BaAgSn (P63/mmc)

The starting structure is a calculated one, made by putting other elements into a structure from the Materials Project or the Crystallography Open Database and relaxing it with the learned potential PET-OMat.

How was it computed?
We optimised the atoms and lattice with plane-wave PBEsol, keeping the symmetry. For comparison we relaxed it with the hybrid HSE06.

Computing times, on virtual CPUs of a shared Intel Xeon server
Method | k-points | One run
PBEsol | 9×9×4 | 67 s on 1 CPU
r2SCAN+SOC | 9×9×4 | 1.8 min on 2 CPUs
HSE06 | 7×7×3 | 81 s on 4 CPUs
One run is the wall time to compute the 6-atom cell from scratch, at fixed geometry with those k-points, plus any analysis of its bands, orbitals and charges, which differs between methods.

The plasma energy is the unscreened one, from the bands' slopes on the Fermi surface, which was sampled on a fine grid of its own, and not on the k-mesh. It is not the plasmon's energy, which is shifted by transitions between bands. Among metals that have been measured, Drude fits to optical data mostly come within 10% of such values for simple and noble metals. They are up to about 40% lower for transition metals and their compounds, and lower still for strongly correlated ones. The mean over directions is a root mean square, and can be far from the value in any one direction: here the values in the basal plane and along c differ by a factor of up to 1.9. The resistivity is only the part that phonons cause in a perfect, ordered crystal, by the Boltzmann equation with harmonic phonons and no thermal expansion. In tests, half of 74 compounds measured 1.1 to 2 times r2SCAN's value, or 1.2 to 2.1 times PBEsol's, in part from their defects. A quarter measured more, carbides often several times as much, and a few about a third less than was computed. With a mean free path under about 3 nm a real metal's resistivity begins to saturate. That is left out, and may be why PBEsol puts titanium's and vanadium's about 25% high. The mean over directions is the inverse of the mean conductivity, and is near a polycrystal's value. HSE06 tends to make a metal's bands too wide and its moments too large, so a GGA is often nearer to measurement.

Where are the atoms?
The crystal is hexagonal (P63/mmc). Its primitive cell in extended XYZ format, in Å:
6
Lattice="4.7345 0 0 -2.3673 4.1002 0 0 0 9.6859" pbc="T T T"
Ag 0 2.733 2.421
Ag 2.367 1.367 7.264
Sn 0 2.733 7.264
Sn 2.367 1.367 2.421
Ba 0 0 0
Ba 0 0 4.843

What does the calculation predict?
Method | Formation energy (eV/atom) | Volume per atom (Å³) | Resistivity from phonons at 300 K (mean over directions), in μΩ cm | Drude plasma energy (mean over directions), in eV
PBEsol | −0.478 | 31.34 | 79.6 | 3.75
HSE06 | −0.485 | 33.52 | n/a | n/a

It has no band gap in PBEsol. It has none in HSE06 either.

What is known of its stability?
At 0 K, PBEsol finds no imaginary vibration in a supercell of 108 atoms.